Crystal record: Pr2LaMn5Ge (Imma)

The starting structure is that of La3Pd5Si (Imma), with the La on one of its sites replaced by Pr, Pd replaced by Mn, and Si replaced by Ge.

VASP relaxed the atoms and the lattice in PBE, with PBE PAW potentials (Mn_pv, Ge_d, La, Pr_3), a 520 eV cutoff, Gaussian smearing of 0.1 eV and 5×5×5 k-points along the computed cell's own vectors. The spins are collinear and spin–orbit coupling is left out, so no moment has an orbital part. An atom's moment is the part within a sphere round it, so the atoms' moments needn't add up to the cell's. In a test, such moments on V to Ni lay typically 0.2 to 0.4 μB from measured ordered moments. In a test, a search of spin orders like the one below ended with antiparallel spins for three in four known antiferromagnets, and with parallel ones for seven in eight ferromagnets.

Computing times, on virtual CPUs of a shared Intel Xeon server
Method | k-points | Work | Runs | Total CPU time
PBE (VASP) | 5×5×5 | 1 cell of 18 atoms, relaxed | 6 | 17 h
A total includes any relaxation, mostly from another method's geometry, and further runs for band edges, spin states, other properties or references, whose cells and meshes can differ.

A machine-learned potential finds that the relaxed structure, once disturbed, distorts and gains about 12 meV per atom or more. The 4f electrons of Pr are frozen in the core, as in Pr³⁺, so no computed moment includes theirs. By Hund's rules the free ion has 3.2 μB, from spin and orbit together, and a crystal's field can lower that. The PBE formation energy is against the pure elements, each relaxed by the same method, and has no fitted corrections. In a test on known compounds, such values lay typically 0.05 eV per atom from measured enthalpies, and over 0.18 in one case of ten.

The crystal is orthorhombic (Imma). Its 18-atom cell in POSCAR format:
Pr2LaMn5Ge
1.0
-3.6859 6.7449 3.8749
3.6859 -6.7449 3.8749
3.6859 6.7449 -3.8749
Mn Ge La Pr
10 2 2 4
Direct
0.8301 0.6199 0.5915
0.5284 0.6199 0.2899
0.4716 0.7615 0.0915
0.8301 0.2385 0.2101
0.1699 0.3801 0.4085
0.4716 0.3801 0.7101
0.5284 0.2385 0.9085
0.1699 0.7615 0.7899
0 0.5 0
0 0 0.5
0.2207 0.4707 0.75
0.7793 0.5293 0.25
0.3795 0.1295 0.25
0.6205 0.8705 0.75
0.844 0.787 0.0571
0.2299 0.787 0.4429
0.156 0.213 0.9429
0.7701 0.213 0.5571

Spin moments in μB, without the 4f electrons of Pr, in the same order of atoms:
PBE: 3.40 3.40 3.40 3.40 3.40 3.40 3.40 3.40 3.36 3.36 −0.11 −0.11 −0.24 −0.24 −0.26 −0.26 −0.26 −0.26

Property | Method and value
Net spin moment of the 18-atom cell, without the 4f electrons of Pr | PBE gives 32.10 μB
Formation energy | PBE gives 0.179 eV/atom
Volume | PBE gives 21.41 Å³ per atom

In PBE the state given has parallel spins, and no gap or one of under 0.1 eV. Its spins started with sizes of 4 μB on Mn. The crystal was first relaxed from a start with parallel spins, and two other patterns of signs were then tried at that geometry. The first state is the one given. The nearest other had antiparallel spins that don't cancel, with a net moment of 25.94 μB for this cell, and lay 20 meV per atom of Mn above it. An order that wasn't tried may lie lower. The relaxation kept the symmetry of the atoms and their starting spins. Any distortions of under 0.02 Å were then averaged out.

As the formation energy is positive, the crystal is unstable against its elements in this method.